Relaxed structures: Ge2SbScTe5

A uniaxial stress strained Ge2SbScTe5 along [1-100]. Positive strain is tensile. Indices refer to the conventional cell of the ordered crystal (P3m1). The atoms and the rest of the lattice relaxed, so that the only stress is the imposed one.

Ge2SbScTe5 (P3m1), +2% uniaxial strain along [1-100], relaxed in rev-vdW-DF2 (VASP):
{"group": "Cm", "cell": {"a": 7.445, "b": 4.193, "c": 16.968, "beta": 90.56}, "sites": [["Ge", "2a", 0.1784, 0.5, 0.8964], ["Ge", "2a", 0.3396, 0, 0.1011], ["Sb", "2a", 0.0091, 0, 0.6761], ["Sc", "2a", 0.4938, 0.5, 0.3181], ["Te", "2a", 0.1557, 0.5, 0.2137], ["Te", "2a", 0.1692, 0.5, 0.576], ["Te", "2a", 0.3253, 0, 0.4086], ["Te", "2a", 0.3335, 0, 0.803], ["Te", "2a", 0.4955, 0.5, 0.0069]]}

Ge2SbScTe5 (P3m1), +2% uniaxial strain along [1-100], other dimensions held, relaxed in rev-vdW-DF2 (VASP):
{"group": "Cm", "cell": {"a": 7.445, "b": 4.214, "c": 17.062, "beta": 90.0}, "sites": [["Ge", "2a", 0.1807, 0.5, 0.1031], ["Ge", "2a", 0.3397, 0, 0.899], ["Sb", "2a", 0.0134, 0, 0.3228], ["Sc", "2a", 0.4902, 0.5, 0.6826], ["Te", "2a", 0.1522, 0.5, 0.787], ["Te", "2a", 0.1738, 0.5, 0.4225], ["Te", "2a", 0.3203, 0, 0.593], ["Te", "2a", 0.3351, 0, 0.1966], ["Te", "2a", 0.4947, 0.5, 0.9933]]}
